Relaxed structures: AlF3

Biaxial strain was applied to AlF3 in the (001) plane. Positive strain is tensile. The atoms and the rest of the lattice relaxed, so that the only stress is the imposed one.

AlF3 (Pm-3m), relaxed in PBEsol (GPAW):
{"group": "Pm-3m", "cell": {"a": 3.627}, "sites": [["Al", "1a", 0, 0, 0], ["F", "3d", 0, 0, 0.5]]}

AlF3 (Pm-3m), -1% biaxial strain in the (001) plane, relaxed in PBEsol (GPAW):
{"group": "P4/mmm", "cell": {"a": 3.59, "c": 3.636}, "sites": [["Al", "1a", 0, 0, 0], ["F", "1b", 0, 0, 0.5], ["F", "2f", 0, 0.5, 0]]}

AlF3 (Pm-3m), -2% biaxial strain in the (001) plane, relaxed in PBEsol (GPAW):
{"group": "P4/mmm", "cell": {"a": 3.554, "c": 3.645}, "sites": [["Al", "1a", 0, 0, 0], ["F", "1b", 0, 0, 0.5], ["F", "2f", 0, 0.5, 0]]}

AlF3 (Pm-3m), -3% biaxial strain in the (001) plane, relaxed in PBEsol (GPAW):
{"group": "P4/mmm", "cell": {"a": 3.518, "c": 3.655}, "sites": [["Al", "1a", 0, 0, 0], ["F", "1b", 0, 0, 0.5], ["F", "2f", 0, 0.5, 0]]}

AlF3 (Pm-3m), -3% biaxial strain in the (001) plane, other dimensions held, relaxed in PBEsol (GPAW):
{"group": "P4/mmm", "cell": {"a": 3.518, "c": 3.626}, "sites": [["Al", "1a", 0, 0, 0], ["F", "1b", 0, 0, 0.5], ["F", "2f", 0, 0.5, 0]]}
